Relaxed structures: Ni4SiGe3

Biaxial strain was applied to Ni4SiGe3 in the (001) plane. Positive strain is tensile. Indices refer to the conventional cell of the ordered crystal (Pm). The atoms and the rest of the lattice relaxed, so that the only stress is the imposed one.

Ni4SiGe3 (Pm), -1% biaxial strain in the (001) plane, relaxed in PBE (VASP):
{"group": "Pm", "cell": {"a": 5.301, "b": 3.409, "c": 5.863, "beta": 90.06}, "sites": [["Ge", "1a", 0.1869, 0, 0.4145], ["Ge", "1a", 0.6866, 0, 0.081], ["Ge", "1b", 0.8091, 0.5, 0.5868], ["Ni", "1a", 0.0167, 0, 0.8141], ["Ni", "1a", 0.498, 0, 0.6987], ["Ni", "1b", 0.4915, 0.5, 0.3044], ["Ni", "1b", 0.9993, 0.5, 0.1832], ["Si", "1b", 0.312, 0.5, 0.9173]]}

Ni4SiGe3 (Pm), +2% biaxial strain in the (001) plane, other dimensions held, relaxed in PBE (VASP):
{"group": "Pm", "cell": {"a": 5.462, "b": 3.512, "c": 5.8, "beta": 90.0}, "sites": [["Ge", "1a", 0.1885, 0, 0.5898], ["Ge", "1a", 0.6892, 0, 0.9151], ["Ge", "1b", 0.8072, 0.5, 0.4094], ["Ni", "1a", 0.0168, 0, 0.1858], ["Ni", "1a", 0.4952, 0, 0.3008], ["Ni", "1b", 0.001, 0.5, 0.8173], ["Ni", "1b", 0.4917, 0.5, 0.6957], ["Si", "1b", 0.3105, 0.5, 0.0861]]}
